Orthorhombic YNi2Rh3 from first principles

This crystal was built from YNi5 (P6/mmm) by replacing 60% of the Ni by Rh in an ordered pattern.

How was it computed?
VASP relaxed the cell in PBEsol, with PBE PAW potentials (Ni, Y_sv, Rh_pv), a 450 eV cutoff, Gaussian smearing of 0.1 eV. A copy was also relaxed with the machine-learned potential SevenNet-l3i5.

Computing times, on virtual CPUs of a shared server
Method | k-points | One run
PBEsol (VASP) | 8×8×9 | 3.3 min on 1 CPU
rSCAN (VASP) | 8×8×9 | 2 min on 8 CPUs
SevenNet-l3i5 | n/a | under 1 s on 1 CPU
One run is the wall time to compute the 6-atom cell from scratch, at fixed geometry with those k-points, plus any analysis of its bands, orbitals and charges, which differs between methods.

The density of states is a broadened average over interpolated bands, and can be 20% or more from the value at the Fermi level itself. The properties listed below are for a state with no moment on Ni.

What does the calculation predict?
Property | PBEsol | SevenNet-l3i5
Formation energy (eV/atom) | −0.284 | −0.327
Volume per atom (Å³) | 15.00 | 16.04
Bulk modulus (GPa) | n/a | 173
Density of states within 0.4 eV of E_F (states/eV per atom) | 1.33 | n/a

It has no band gap in PBEsol, and the states at the Fermi level are mainly Rh d and Ni d.

What is known of its stability?
At 0 K, SevenNet-l3i5 finds no imaginary vibration in a supercell of 48 atoms.

Where are the atoms?
The crystal is orthorhombic, Cmmm (No. 65), with a = 4.887 Å, b = 8.836 Å, c = 4.168 Å. Its sites are Rh 2c (0, 1/2, 1/2), 4i (0, 0.320, 0); Ni 4f (1/4, 1/4, 1/2); Y 2a (0, 0, 0).